Relaxed structures: ZrNbN2

The Zr and Nb atoms of ZrNbN2 were arranged in different patterns on the sites that they share. All patterns used one cell of 12 atoms with 6 of these sites, and the atoms and the lattice relaxed.

ZrNbN2 (R-3m), relaxed in PBE (Quantum ESPRESSO):
{"group": "R-3m", "cell": {"a": 3.189, "c": 15.555}, "sites": [["N", "6c", 0, 0, 0.2512], ["Nb", "3a", 0, 0, 0], ["Zr", "3b", 0, 0, 0.5]]}

ZrNbN2 (P-3m1), unstable to distortion according to a learned potential, relaxed in PBE (Quantum ESPRESSO):
{"group": "P-3m1", "cell": {"a": 3.193, "c": 15.527}, "sites": [["N", "2c", 0, 0, 0.2595], ["N", "2d", "1/3", "2/3", 0.4212], ["N", "2d", "1/3", "2/3", 0.9127], ["Nb", "1b", 0, 0, 0.5], ["Nb", "2d", "1/3", "2/3", 0.6602], ["Zr", "1a", 0, 0, 0], ["Zr", "2d", "1/3", "2/3", 0.1732]]}
